Relaxed structures: MnCO3

Biaxial strain was applied to MnCO3 in the (10-10) plane. Positive strain is tensile. The atoms and the rest of the lattice relaxed, so that the only stress is the imposed one.

MnCO3 (R-3c), -1% biaxial strain in the (10-10) plane, spin-polarized, relaxed in r2SCAN (VASP):
{"group": "C2/c", "cell": {"a": 8.341, "b": 4.727, "c": 5.806, "beta": 118.16}, "sites": [["C", "4e", 0, 0.2508, 0.75], ["Mn", "4d", 0.25, 0.25, 0.5], ["O", "4e", 0, 0.4762, 0.25], ["O", "8f", 0.1343, 0.1149, 0.7503]]}

MnCO3 (R-3c), -1% biaxial strain in the (10-10) plane, spin-polarized, relaxed in PBEsol (VASP):
{"group": "C2/c", "cell": {"a": 8.297, "b": 4.702, "c": 5.755, "beta": 118.27}, "sites": [["C", "4e", 0, 0.2506, 0.25], ["Mn", "4c", 0.25, 0.25, 0], ["O", "4e", 0, 0.4741, 0.75], ["O", "8f", 0.1355, 0.1135, 0.2503]]}

MnCO3 (R-3c), +1% biaxial strain in the (10-10) plane, spin-polarized, relaxed in r2SCAN (VASP):
{"group": "C2/c", "cell": {"a": 8.203, "b": 4.822, "c": 5.913, "beta": 117.97}, "sites": [["C", "4e", 0, 0.2506, 0.75], ["Mn", "4d", 0.25, 0.25, 0.5], ["O", "4e", 0, 0.0175, 0.25], ["O", "8f", 0.1361, 0.3851, 0.7496]]}

MnCO3 (R-3c), +1% biaxial strain in the (10-10) plane, spin-polarized, relaxed in PBEsol (VASP):
{"group": "C2/c", "cell": {"a": 8.159, "b": 4.797, "c": 5.86, "beta": 118.08}, "sites": [["C", "4e", 0, 0.2504, 0.75], ["Mn", "4d", 0.25, 0.25, 0.5], ["O", "4e", 0, 0.02, 0.25], ["O", "8f", 0.1373, 0.3861, 0.7496]]}

MnCO3 (R-3c), +2% biaxial strain in the (10-10) plane, spin-polarized, relaxed in r2SCAN (VASP):
{"group": "C2/c", "cell": {"a": 8.139, "b": 4.87, "c": 5.966, "beta": 117.87}, "sites": [["C", "4e", 0, 0.2508, 0.75], ["Mn", "4d", 0.25, 0.25, 0.5], ["O", "4e", 0, 0.0149, 0.25], ["O", "8f", 0.1369, 0.3846, 0.7492]]}

MnCO3 (R-3c), +2% biaxial strain in the (10-10) plane, spin-polarized, relaxed in PBEsol (VASP):
{"group": "C2/c", "cell": {"a": 8.094, "b": 4.845, "c": 5.913, "beta": 117.97}, "sites": [["C", "4e", 0, 0.2504, 0.75], ["Mn", "4d", 0.25, 0.25, 0.5], ["O", "4e", 0, 0.0175, 0.25], ["O", "8f", 0.138, 0.3853, 0.749]]}

MnCO3 (R-3c), +2% biaxial strain in the (10-10) plane, other dimensions held, spin-polarized, relaxed in r2SCAN (VASP):
{"group": "C2/c", "cell": {"a": 8.27, "b": 4.87, "c": 5.951, "beta": 117.59}, "sites": [["C", "4e", 0, 0.2498, 0.75], ["Mn", "4d", 0.25, 0.25, 0.5], ["O", "4e", 0, 0.4843, 0.25], ["O", "8f", 0.1352, 0.1162, 0.7495]]}

MnCO3 (R-3c), +2% biaxial strain in the (10-10) plane, other dimensions held, spin-polarized, relaxed in PBEsol (VASP):
{"group": "C2/c", "cell": {"a": 8.227, "b": 4.845, "c": 5.898, "beta": 117.71}, "sites": [["C", "4e", 0, 0.2502, 0.75], ["Mn", "4d", 0.25, 0.25, 0.5], ["O", "4e", 0, 0.4818, 0.25], ["O", "8f", 0.1362, 0.1154, 0.7493]]}
